Computed properties of MnAu5 (P-62m)

The starting structure is a calculated one from the Alexandria database (agm003196050).

r2SCAN: meta-GGA DFT (our DFT code), gave the structure
HSE06: hybrid DFT (our DFT code), relaxed for itself
PBEsol: plane-wave DFT (our DFT code), relaxed for itself

Computing times, on virtual CPUs of a shared AMD EPYC server
Method | k-points | One run
r2SCAN (our DFT code) | 8×8×7 | 83 s on 1 CPU
PBEsol (our DFT code) | 8×8×7 | 57 s on 1 CPU
MS-PBEl (VASP) | 8×8×7 | not given
r2SCAN+rVV10 (our DFT code) | 8×8×7 | 49 s on 1 CPU
HSE06 (our DFT code) | 7×7×6 | 50 s on 8 CPUs
PBEsol+DMFT (w2dynamics) | 8×8×8 | not given
One run is the wall time to compute the 6-atom cell from scratch, at fixed geometry with those k-points, plus any analysis of its bands, orbitals and charges, which differs between methods. DMFT's k-points and times are for primitive cells, which can have fewer atoms, and one run covers its bands and all the iterations of its loop.

The formation energy's elemental references include antiferromagnetic fcc Mn. HSE06 tends to make a metal's bands too wide and its moments too large, so a GGA is often nearer to measurement. The density of states is a broadened average over interpolated bands, and can be 20% or more from the value at the Fermi level itself. Bulk MnAu5 was computed with parallel spins. At its relaxed geometry under PBEsol, the lower of two antiparallel starts ends within 15 meV per magnetic atom, so the true order is left open.

Formation energy (eV/atom): r2SCAN gives −0.142, HSE06 gives −0.170, PBEsol gives −0.010
Spin moment per atom (μB): r2SCAN gives 0.75, HSE06 gives 0.77, PBEsol gives 0.71
Volume per atom (Å³): r2SCAN gives 17.24, HSE06 gives 17.42, PBEsol gives 16.60
Bulk modulus (GPa): HSE06 gives 133, PBEsol gives 158
Density of states at E_F (states/eV per atom): r2SCAN gives 0.33, HSE06 gives 0.26, PBEsol gives 0.43
Shear modulus (GPa): HSE06 gives 30, PBEsol gives 35

It has no band gap in r2SCAN. It has none in HSE06 either. Dynamical mean-field theory (PBEsol+DMFT in w2dynamics; U = 6 eV and J = 0.76 eV on Mn d) describes the paramagnet at 600 K. Such results depend on U and J. The paramagnet is a metal whose carriers scatter strongly off the large moments of Mn, so no mass enhancement is given. It has unscreened d moments of up to 3.9 μB.

At 0 K, r2SCAN finds no imaginary vibration at the zone centre.

The crystal is hexagonal (P-62m). Its primitive cell in JSON:
{"lattice_angstrom": [[0.0, 4.3301, 2.5], [0.0, -4.3301, 2.5], [4.7788, 0.0, 0.0]], "species": ["Mn", "Au", "Au", "Au", "Au", "Au"], "fractional": [[0.0, 0.0, 0.0], [0.6667, 0.3333, 0.0], [0.3333, 0.6667, 0.0], [0.0, 0.6734, 0.5], [0.6734, 0.0, 0.5], [0.3266, 0.3266, 0.5]]}